Relaxed structures: Ta2NbN3

A uniaxial stress strained Ta2NbN3 along [001]. Positive strain is tensile. Indices refer to the conventional cell of the ordered crystal (Imm2). On the hexagonal axes of the simpler crystal in which Nb and Ta aren't told apart, [001] is of the type <10-10>. The atoms and the rest of the lattice relaxed, so that the only stress is the imposed one.

Ta2NbN3 (Imm2), relaxed in PBEsol (VASP):
{"group": "Imm2", "cell": {"a": 2.929, "b": 17.206, "c": 5.074}, "sites": [["N", "2a", 0, 0, 0.6721], ["N", "2b", 0, 0.5, 0.6648], ["N", "4d", 0, 0.1668, 0.6703], ["N", "4d", 0, 0.3332, 0.6667], ["Nb", "4d", 0, 0.4169, 0.0026], ["Ta", "4d", 0, 0.0835, 0.001], ["Ta", "4d", 0, 0.2504, 0.0018]]}

Ta2NbN3 (Imm2), +1.2% uniaxial strain along [001], relaxed in PBEsol (VASP):
{"group": "Imm2", "cell": {"a": 2.918, "b": 17.18, "c": 5.135}, "sites": [["N", "2a", 0, 0, 0.6649], ["N", "2b", 0, 0.5, 0.6725], ["N", "4d", 0, 0.1668, 0.6668], ["N", "4d", 0, 0.3332, 0.6706], ["Nb", "4d", 0, 0.0831, 0.0025], ["Ta", "4d", 0, 0.2496, 0.0016], ["Ta", "4d", 0, 0.4165, 0.0006]]}

Ta2NbN3 (Imm2), +2.4% uniaxial strain along [001], relaxed in PBEsol (VASP):
{"group": "Imm2", "cell": {"a": 2.91, "b": 17.151, "c": 5.195}, "sites": [["N", "2a", 0, 0, 0.6648], ["N", "2b", 0, 0.5, 0.673], ["N", "4d", 0, 0.1668, 0.6669], ["N", "4d", 0, 0.3331, 0.6709], ["Nb", "4d", 0, 0.083, 0.0024], ["Ta", "4d", 0, 0.2496, 0.0015], ["Ta", "4d", 0, 0.4165, 0.0003]]}

Ta2NbN3 (Imm2), +3.6% uniaxial strain along [001], relaxed in PBEsol (VASP):
{"group": "Imm2", "cell": {"a": 2.902, "b": 17.123, "c": 5.256}, "sites": [["N", "2a", 0, 0, 0.6734], ["N", "2b", 0, 0.5, 0.6646], ["N", "4d", 0, 0.1669, 0.6712], ["N", "4d", 0, 0.3332, 0.6668], ["Nb", "4d", 0, 0.417, 0.0024], ["Ta", "4d", 0, 0.0835, 0], ["Ta", "4d", 0, 0.2504, 0.0014]]}

Ta2NbN3 (Imm2), +3.6% uniaxial strain along [001], other dimensions held, relaxed in PBEsol (VASP):
{"group": "Imm2", "cell": {"a": 2.929, "b": 17.206, "c": 5.256}, "sites": [["N", "2a", 0, 0, 0.6733], ["N", "2b", 0, 0.5, 0.6643], ["N", "4d", 0, 0.1669, 0.671], ["N", "4d", 0, 0.3332, 0.6666], ["Nb", "4d", 0, 0.417, 0.0027], ["Ta", "4d", 0, 0.0835, 0.0002], ["Ta", "4d", 0, 0.2504, 0.0016]]}
